Relaxed structures: BiVO4

In BiVO4, a fraction x of the Bi atoms was replaced by La. Every composition used one cell of 12 atoms with 2 of these sites, and the atoms and the lattice relaxed.

BiVO4 (I41/amd), relaxed in LDA (GPAW):
{"group": "I4_1/amd", "origin": 2, "cell": {"a": 7.201, "c": 6.349}, "sites": [["Bi", "4b", 0, 0.25, 0.375], ["O", "16h", 0, 0.0686, 0.7053], ["V", "4a", 0, 0.25, 0.875]]}
